Relaxed structures: Sn2AsF

In Sn2AsF, every Sn atom was replaced by Ge or Pb. Each began in the structure of Sn2AsF, and the atoms and the lattice relaxed within its symmetry.

Sn2AsF (Pmn21), unstable to distortion according to a learned potential, relaxed in LDA (SIESTA):
{"group": "Pmn2_1", "cell": {"a": 3.947, "b": 9.507, "c": 5.108}, "sites": [["As", "2a", 0, 0.3763, 0.9624], ["F", "2a", 0, 0.9389, 0.6148], ["Sn", "2a", 0, 0.1465, 0.3064], ["Sn", "2a", 0, 0.6463, 0.1164]]}

Ge2AsF (Pmn21), unstable to distortion according to a learned potential, relaxed in LDA (SIESTA):
{"group": "Pmn2_1", "cell": {"a": 3.652, "b": 8.822, "c": 4.81}, "sites": [["As", "2a", 0, 0.3757, 0.9471], ["F", "2a", 0, 0.9383, 0.6348], ["Ge", "2a", 0, 0.1561, 0.3146], ["Ge", "2a", 0, 0.6471, 0.1035]]}

Pb2AsF (Pmmn), unstable to distortion according to a learned potential, relaxed in LDA (SIESTA):
{"group": "Pmmn", "origin": 2, "cell": {"a": 4.077, "b": 4.827, "c": 9.753}, "sites": [["As", "2a", 0.25, 0.25, 0.6683], ["F", "2a", 0.25, 0.25, 0.0685], ["Pb", "2a", 0.25, 0.25, 0.3753], ["Pb", "2b", 0.25, 0.75, 0.1142]]}

Pb2AsF (Pmn21), held on the lattice of Sn2AsF, relaxed in rev-vdW-DF2 (VASP):
{"group": "Pmn2_1", "cell": {"a": 3.991, "b": 9.845, "c": 5.164}, "sites": [["As", "2a", 0, 0.3863, 0.9975], ["F", "2a", 0, 0.9172, 0.56], ["Pb", "2a", 0, 0.1463, 0.2961], ["Pb", "2a", 0, 0.6561, 0.1463]]}

Pb2AsF (Pmn21), held on the lattice of Sn2AsF, relaxed in LDA (SIESTA):
{"group": "Pmn2_1", "cell": {"a": 3.953, "b": 9.492, "c": 5.11}, "sites": [["As", "2a", 0, 0.3894, 0.0009], ["F", "2a", 0, 0.9078, 0.5455], ["Pb", "2a", 0, 0.1423, 0.2977], ["Pb", "2a", 0, 0.6667, 0.1559]]}
